Computed properties of PbHg3SSe3 (P3m1)

PbHg3SSe3 was modelled from PbCd3SSe3 (P3m1; itself made from CdSe by substitution) by replacing Cd by Hg.

We optimised the atoms and lattice with plane-wave HSE06 in VASP, keeping the symmetry. For comparison we relaxed it with r2SCAN (VASP) and the machine-learned potential PET-OMAD-S.

Computing times, on virtual CPUs of a shared Intel Xeon server
Method | k-points | One run
HSE06 (VASP) | 4×4×1 | not given
r2SCAN (VASP) | 7×7×2 | not given
GLLB-SC (GPAW) | 7×7×2 | 75 s on 4 CPUs
MS0 (VASP) | 7×7×2 | not given
M05 (VASP) | 4×4×1 | not given
PET-OMAD-S | n/a | under 1 s on 1 CPU
One run is the wall time to compute the 8-atom cell from scratch, at fixed geometry with those k-points, plus any analysis of its bands, orbitals and charges, which differs between methods. Semilocal runs correct the energies, forces and stresses of HSE06 (VASP) for a coarse k-mesh, and a single run's time leaves them out.

A machine-learned potential finds that this structure, once disturbed, distorts and gains at least 19 meV per atom. Spin-orbit coupling is left out of the properties listed below, though the crystal holds Hg and Pb. The formation energy's elemental references include the S8 molecule. The HSE06 k-mesh is coarse, which can put its gap about 0.05 eV off.

The crystal is trigonal (P3m1). Its primitive cell in POSCAR format:
PbHg3SSe3
1.0
4.3408 0 0
-2.1704 3.7593 0
0 0 15.1452
S Se Hg Pb
1 3 3 1
Direct
0.3333 0.6667 0.7143
0.6667 0.3333 0.4158
0.3333 0.6667 0.1787
0.6667 0.3333 0.9417
0.6667 0.3333 0.2342
0.6667 0.3333 0.7603
0.3333 0.6667 0.9972
0.3333 0.6667 0.5095

Pb has 1 S at 3.10 and 3 Se at 2.88 Å.

At 0 K, PET-OMAD-S finds a vibration that is very soft or unstable.

Band gap (eV): HSE06 gives 0.75, r2SCAN gives 0.30
Formation energy (eV/atom): HSE06 gives −0.285, r2SCAN gives −0.258, PET-OMAD-S gives −0.205
Volume per atom (Å³): HSE06 gives 30.89, r2SCAN gives 30.94, PET-OMAD-S gives 29.98
Harmonic-mean electron mass (m_e): HSE06 gives 0.120, r2SCAN gives 0.083
Harmonic-mean hole mass (m_e): HSE06 gives 0.41, r2SCAN gives 0.34

In HSE06 the gap is nearly direct; the valence edge is mainly Se p and Hg d.